In4GaB2N7 (Imm2)

In4GaB2N7 was built from In4GaB2As7 (Imm2; itself made from InAs by substitution) by replacing As by N.

How was it computed?
We optimised the atoms and lattice with plane-wave r2SCAN in VASP, keeping the symmetry. We then ran the hybrid HSE06 (VASP) on the result. For comparison we relaxed it with PBEsol (VASP).

Computing times, on virtual CPUs of a shared Intel Xeon server
Method | k-points | One run
r2SCAN (VASP) | 7×7×7 | 3 min on 6 CPUs
PBEsol (VASP) | 7×7×7 | 2.3 min on 4 CPUs
r2SCAN+rVV10 (VASP) | 7×7×7 | 10 min on 2 CPUs
TASK (VASP) | 7×7×7 | 31 min on 2 CPUs
HSEsol (VASP) | 4×4×4 | 22 min on 16 CPUs
HSE06 (VASP) | 4×4×4 | 18 min on 16 CPUs
One run is the wall time to compute the 14-atom cell from scratch, at fixed geometry with those k-points, plus any analysis of its bands, orbitals and charges, which differs between methods.

A machine-learned potential finds that this structure, once disturbed, distorts and gains at least 223 meV per atom.

Where are the atoms?
{"space_group": "Imm2 (No. 44)", "abc_angstrom": [3.199, 22.955, 4.492], "angles": [90, 90, 90], "sites": [["B", "4d", 0, 0.441, 0.2201], ["Ga", "2a", 0, 0, 0.2345], ["N", "4d", 0, 0.383, 0.0525], ["N", "4d", 0, 0.0598, 0.9259], ["N", "2b", 0, 0.5, 0.0281], ["N", "4d", 0, 0.2112, 0.0531], ["In", "4d", 0, 0.1269, 0.2449], ["In", "4d", 0, 0.2956, 0.2473]]}

What does the calculation predict?
Method | Band gap (eV) | Formation energy (eV/atom) | Volume per atom (Å³) | Harmonic-mean electron mass (m_e)
r2SCAN | 0.61 | −0.145 | 11.78 | 0.138
HSE06 | 1.31 | n/a | n/a | n/a
PBEsol | 0.28 | −0.115 | 11.63 | n/a

In r2SCAN the gap is direct; the valence edge is mainly N p; the conduction edge is mainly N s, In s and N p.

What is known of its stability?
At 0 K, the machine-learned potential MACE-MPA-0 finds it unstable, with imaginary vibration at the zone centre (down to 368i cm⁻¹).